Relaxed structures: CaIrO3

In CaIrO3, one Ir atom in 6 was replaced by Al, Ga or Bi. All runs used one cell of 30 atoms, in which the atoms and the lattice relaxed.

Al substituting for Ir in CaIrO3 (Cmcm), 1 in 6, relaxed in r2SCAN:
{"group": "C2/m", "cell": {"a": 9.786, "b": 9.369, "c": 7.249, "beta": 90.1}, "sites": [["Al", "2a", 0, 0, 0], ["Ca", "4i", 0.2486, 0, 0.752], ["Ca", "8j", 0.2492, 0.1649, 0.2407], ["Ir", "2c", 0, 0, 0.5], ["Ir", "4g", 0, 0.327, 0], ["Ir", "4h", 0, 0.333, 0.5], ["O", "4i", 0.0695, 0, 0.2463], ["O", "4i", 0.1237, 0.5, 0.9496], ["O", "4i", 0.1268, 0.5, 0.5494], ["O", "8j", 0.0751, 0.3324, 0.2494], ["O", "8j", 0.1246, 0.1655, 0.5512], ["O", "8j", 0.1249, 0.1566, 0.9487]]}

Al substituting for Ir in CaIrO3 (Cmcm), 1 in 6, relaxed in PBEsol:
{"group": "C2/m", "cell": {"a": 9.716, "b": 9.358, "c": 7.227, "beta": 90.11}, "sites": [["Al", "2a", 0, 0, 0], ["Ca", "4i", 0.2482, 0, 0.7517], ["Ca", "8j", 0.2494, 0.165, 0.2403], ["Ir", "2c", 0, 0, 0.5], ["Ir", "4g", 0, 0.3272, 0], ["Ir", "4h", 0, 0.333, 0.5], ["O", "4i", 0.0708, 0, 0.2463], ["O", "4i", 0.1235, 0.5, 0.9498], ["O", "4i", 0.1266, 0.5, 0.5493], ["O", "8j", 0.0758, 0.3325, 0.2495], ["O", "8j", 0.1244, 0.1656, 0.5515], ["O", "8j", 0.1256, 0.1573, 0.9483]]}

Ga substituting for Ir in CaIrO3 (Cmcm), 1 in 6, relaxed in r2SCAN:
{"group": "C2/m", "cell": {"a": 9.798, "b": 9.419, "c": 7.276, "beta": 90.02}, "sites": [["Ca", "4i", 0.2487, 0, 0.7529], ["Ca", "8j", 0.2497, 0.1656, 0.2426], ["Ga", "2a", 0, 0, 0], ["Ir", "2c", 0, 0, 0.5], ["Ir", "4g", 0, 0.3291, 0], ["Ir", "4h", 0, 0.333, 0.5], ["O", "4i", 0.0748, 0, 0.2514], ["O", "4i", 0.1246, 0.5, 0.9497], ["O", "4i", 0.1262, 0.5, 0.5485], ["O", "8j", 0.0747, 0.3334, 0.2493], ["O", "8j", 0.1237, 0.1654, 0.552], ["O", "8j", 0.1275, 0.163, 0.9476]]}

Ga substituting for Ir in CaIrO3 (Cmcm), 1 in 6, relaxed in PBEsol:
{"group": "C2/m", "cell": {"a": 9.728, "b": 9.412, "c": 7.254, "beta": 90.03}, "sites": [["Ca", "4i", 0.2482, 0, 0.7529], ["Ca", "8j", 0.2499, 0.1657, 0.2425], ["Ga", "2a", 0, 0, 0], ["Ir", "2c", 0, 0, 0.5], ["Ir", "4g", 0, 0.3294, 0], ["Ir", "4h", 0, 0.333, 0.5], ["O", "4i", 0.0765, 0, 0.2516], ["O", "4i", 0.1246, 0.5, 0.9499], ["O", "4i", 0.126, 0.5, 0.5483], ["O", "8j", 0.0753, 0.3336, 0.2493], ["O", "8j", 0.1234, 0.1655, 0.5523], ["O", "8j", 0.128, 0.164, 0.9474]]}

Bi substituting for Ir in CaIrO3 (Cmcm), 1 in 6, relaxed in r2SCAN:
{"group": "C2/m", "cell": {"a": 9.915, "b": 9.578, "c": 7.363, "beta": 90.48}, "sites": [["Bi", "2a", 0, 0, 0], ["Ca", "4i", 0.2384, 0.5, 0.2649], ["Ca", "8j", 0.2442, 0.3321, 0.746], ["Ir", "2c", 0, 0, 0.5], ["Ir", "4g", 0, 0.3347, 0], ["Ir", "4h", 0, 0.3318, 0.5], ["O", "4i", 0.0911, 0, 0.2617], ["O", "4i", 0.1241, 0.5, 0.5512], ["O", "4i", 0.1258, 0.5, 0.9555], ["O", "8j", 0.0749, 0.3314, 0.2514], ["O", "8j", 0.1232, 0.1659, 0.5525], ["O", "8j", 0.1331, 0.1739, 0.9493]]}

Bi substituting for Ir in CaIrO3 (Cmcm), 1 in 6, relaxed in PBEsol:
{"group": "C2/m", "cell": {"a": 9.844, "b": 9.582, "c": 7.345, "beta": 90.54}, "sites": [["Bi", "2a", 0, 0, 0], ["Ca", "4i", 0.238, 0.5, 0.2657], ["Ca", "8j", 0.2441, 0.3319, 0.7456], ["Ir", "2c", 0, 0, 0.5], ["Ir", "4g", 0, 0.3349, 0], ["Ir", "4h", 0, 0.3319, 0.5], ["O", "4i", 0.0934, 0, 0.2647], ["O", "4i", 0.1234, 0.5, 0.551], ["O", "4i", 0.1262, 0.5, 0.9565], ["O", "8j", 0.0757, 0.3316, 0.2515], ["O", "8j", 0.1223, 0.1658, 0.5532], ["O", "8j", 0.1338, 0.1773, 0.9506]]}
